Relaxed structures: In3Cu5O4

Hydrostatic pressure was applied to In3Cu5O4. The atoms and the lattice relaxed at each pressure.

In3Cu5O4 (C2/m), unstable to distortion according to a learned potential, relaxed in PBE (VASP):
{"group": "C2/m", "cell": {"a": 7.934, "b": 5.967, "c": 9.111, "beta": 99.58}, "sites": [["Cu", "2d", 0, 0.5, 0.5], ["Cu", "8j", 0.2137, 0.2555, 0.7381], ["In", "2a", 0, 0, 0], ["In", "2b", 0, 0.5, 0], ["In", "2c", 0, 0, 0.5], ["O", "4i", 0.2184, 0.5, 0.6144], ["O", "4i", 0.2204, 0, 0.8533]]}

In3Cu5O4 (C2/m), at 5 GPa, relaxed in PBE (VASP):
{"group": "C2/m", "cell": {"a": 8.493, "b": 5.909, "c": 7.326, "beta": 93.69}, "sites": [["Cu", "2d", 0, 0.5, 0.5], ["Cu", "8j", 0.2236, 0.2581, 0.7361], ["In", "2a", 0, 0, 0], ["In", "2b", 0, 0.5, 0], ["In", "2c", 0, 0, 0.5], ["O", "4i", 0.2121, 0.5, 0.5758], ["O", "4i", 0.2476, 0, 0.8786]]}

In3Cu5O4 (C2/m), at 10 GPa, relaxed in PBE (VASP):
{"group": "C2/m", "cell": {"a": 8.836, "b": 5.867, "c": 6.446, "beta": 95.9}, "sites": [["Cu", "2d", 0, 0.5, 0.5], ["Cu", "8j", 0.2242, 0.2593, 0.7384], ["In", "2a", 0, 0, 0], ["In", "2b", 0, 0.5, 0], ["In", "2c", 0, 0, 0.5], ["O", "4i", 0.21, 0.5, 0.5498], ["O", "4i", 0.246, 0, 0.9074]]}

In3Cu5O4 (C2/m), at 15 GPa, relaxed in PBE (VASP):
{"group": "C2/m", "cell": {"a": 9.282, "b": 5.743, "c": 5.873, "beta": 97.76}, "sites": [["Cu", "2d", 0, 0.5, 0.5], ["Cu", "8j", 0.2183, 0.2554, 0.7382], ["In", "2a", 0, 0, 0], ["In", "2b", 0, 0.5, 0], ["In", "2c", 0, 0, 0.5], ["O", "4i", 0.2004, 0.5, 0.5202], ["O", "4i", 0.2447, 0, 0.9465]]}

In3Cu5O4 (C2/m), at 20 GPa, relaxed in PBE (VASP):
{"group": "C2/m", "cell": {"a": 9.29, "b": 5.653, "c": 5.732, "beta": 97.81}, "sites": [["Cu", "2d", 0, 0.5, 0.5], ["Cu", "8j", 0.2153, 0.2554, 0.7373], ["In", "2a", 0, 0, 0], ["In", "2b", 0, 0.5, 0], ["In", "2c", 0, 0, 0.5], ["O", "4i", 0.1994, 0.5, 0.506], ["O", "4i", 0.2449, 0, 0.9594]]}
